Relaxed structures: CuO

The amount of P in CuO was varied, by putting it in place of one O atom in cells of 40, 16 and 8 atoms. In each cell the atoms and the lattice relaxed.

CuO (P42/mmc), relaxed in WC (GPAW):
{"group": "P4_2/mmc", "cell": {"a": 2.904, "c": 5.127}, "sites": [["Cu", "2c", 0, 0.5, 0], ["O", "2e", 0, 0, 0.25]]}

CuO (P42/mmc), relaxed in SCAN (VASP):
{"group": "P4_2/mmc", "cell": {"a": 2.896, "c": 5.119}, "sites": [["Cu", "2c", 0, 0.5, 0], ["O", "2e", 0, 0, 0.25]]}

P substituting for O in CuO (P42/mmc), 5% P, relaxed in r2SCAN (our DFT code):
{"group": "I-4", "cell": {"a": 9.247, "c": 10.298}, "sites": [["Cu", "8g", 0.0399, 0.6498, 0.3761], ["Cu", "8g", 0.0507, 0.149, 0.6259], ["Cu", "8g", 0.0528, 0.6499, 0.8746], ["Cu", "8g", 0.0575, 0.1662, 0.139], ["Cu", "8g", 0.2418, 0.2481, 0.8805], ["O", "2b", 0, 0, 0.5], ["O", "4e", 0, 0, 0.2491], ["O", "8g", 0.0966, 0.2992, 0.7528], ["O", "8g", 0.0977, 0.3104, 0.0047], ["O", "8g", 0.106, 0.2959, 0.5035], ["O", "8g", 0.1175, 0.3175, 0.2578], ["P", "2a", 0, 0, 0]]}

P substituting for O in CuO (P42/mmc), 5% P, relaxed in PBEsol (our DFT code):
{"group": "I-4", "cell": {"a": 9.245, "c": 10.23}, "sites": [["Cu", "8g", 0.0404, 0.6495, 0.3765], ["Cu", "8g", 0.0507, 0.1489, 0.6259], ["Cu", "8g", 0.0527, 0.6507, 0.8743], ["Cu", "8g", 0.0576, 0.1661, 0.1394], ["Cu", "8g", 0.2419, 0.2469, 0.8805], ["O", "2b", 0, 0, 0.5], ["O", "4e", 0, 0, 0.2485], ["O", "8g", 0.097, 0.2989, 0.7527], ["O", "8g", 0.0978, 0.3092, 0.0044], ["O", "8g", 0.1057, 0.2965, 0.5037], ["O", "8g", 0.1166, 0.3176, 0.2581], ["P", "2a", 0, 0, 0]]}

P substituting for O in CuO (P42/mmc), 5% P, relaxed in HSE06 (our DFT code):
{"group": "I-4", "cell": {"a": 9.354, "c": 10.203}, "sites": [["Cu", "8g", 0.037, 0.3486, 0.8767], ["Cu", "8g", 0.0507, 0.8539, 0.1284], ["Cu", "8g", 0.055, 0.3509, 0.3749], ["Cu", "8g", 0.0589, 0.8284, 0.6355], ["Cu", "8g", 0.2406, 0.7507, 0.3791], ["O", "2a", 0, 0, 0], ["O", "4e", 0, 0, 0.2673], ["O", "8g", 0.0939, 0.7, 0.2536], ["O", "8g", 0.0969, 0.6849, 0.5015], ["O", "8g", 0.1116, 0.7073, 0.0033], ["O", "8g", 0.1225, 0.68, 0.7572], ["P", "2b", 0, 0, 0.5]]}

P substituting for O in CuO (P42/mmc), 12.5% P, relaxed in r2SCAN (our DFT code):
{"group": "I-4m2", "cell": {"a": 5.942, "c": 10.478}, "sites": [["Cu", "8i", 0, 0.2505, 0.8761], ["Cu", "8i", 0, 0.2637, 0.3665], ["O", "2a", 0, 0, 0], ["O", "2c", 0, 0.5, 0.25], ["O", "2d", 0, 0.5, 0.75], ["O", "4e", 0, 0, 0.2486], ["O", "4f", 0, 0.5, 0.0025], ["P", "2b", 0, 0, 0.5]]}

P substituting for O in CuO (P42/mmc), 12.5% P, relaxed in PBEsol (our DFT code):
{"group": "I-4m2", "cell": {"a": 5.94, "c": 10.408}, "sites": [["Cu", "8i", 0, 0.2502, 0.8758], ["Cu", "8i", 0, 0.2643, 0.3666], ["O", "2a", 0, 0, 0], ["O", "2c", 0, 0.5, 0.25], ["O", "2d", 0, 0.5, 0.75], ["O", "4e", 0, 0, 0.2493], ["O", "4f", 0, 0.5, 0.0013], ["P", "2b", 0, 0, 0.5]]}

P substituting for O in CuO (P42/mmc), 12.5% P, relaxed in HSE06 (our DFT code):
{"group": "I-4m2", "cell": {"a": 6.038, "c": 10.346}, "sites": [["Cu", "8i", 0, 0.2475, 0.8736], ["Cu", "8i", 0, 0.2689, 0.3694], ["O", "2a", 0, 0, 0], ["O", "2c", 0, 0.5, 0.25], ["O", "2d", 0, 0.5, 0.75], ["O", "4e", 0, 0, 0.2606], ["O", "4f", 0, 0.5, 0], ["P", "2b", 0, 0, 0.5]]}

P substituting for O in CuO (P42/mmc), 12.5% P, relaxed in HISS (our DFT code):
{"group": "I-4m2", "cell": {"a": 6.05, "c": 10.221}, "sites": [["Cu", "8i", 0, 0.2453, 0.8717], ["Cu", "8i", 0, 0.2728, 0.3726], ["O", "2a", 0, 0, 0], ["O", "2c", 0, 0.5, 0.25], ["O", "2d", 0, 0.5, 0.75], ["O", "4e", 0, 0, 0.2723], ["O", "4f", 0, 0.5, 0.5011], ["P", "2b", 0, 0, 0.5]]}

P substituting for O in CuO (P42/mmc), 25% P, relaxed in r2SCAN (our DFT code):
{"group": "I-42m", "cell": {"a": 4.338, "c": 10.498}, "sites": [["Cu", "8i", 0.2303, 0.2303, 0.1333], ["O", "2a", 0, 0, 0], ["O", "4e", 0, 0, 0.2625], ["P", "2b", 0, 0, 0.5]]}

P substituting for O in CuO (P42/mmc), 25% P, relaxed in PBEsol (our DFT code):
{"group": "I-42m", "cell": {"a": 4.344, "c": 10.375}, "sites": [["Cu", "8i", 0.2293, 0.2293, 0.1334], ["O", "2a", 0, 0, 0], ["O", "4e", 0, 0, 0.2641], ["P", "2b", 0, 0, 0.5]]}

P substituting for O in CuO (P42/mmc), 25% P, relaxed in WC (GPAW):
{"group": "I-42m", "cell": {"a": 4.358, "c": 10.428}, "sites": [["Cu", "8i", 0.2291, 0.2291, 0.3666], ["O", "2b", 0, 0, 0.5], ["O", "4e", 0, 0, 0.2353], ["P", "2a", 0, 0, 0]]}

P substituting for O in CuO (P42/mmc), 25% P, relaxed in SCAN (VASP):
{"group": "I-42m", "cell": {"a": 4.348, "c": 10.414}, "sites": [["Cu", "8i", 0.2303, 0.2303, 0.3666], ["O", "2b", 0, 0, 0.5], ["O", "4e", 0, 0, 0.2364], ["P", "2a", 0, 0, 0]]}
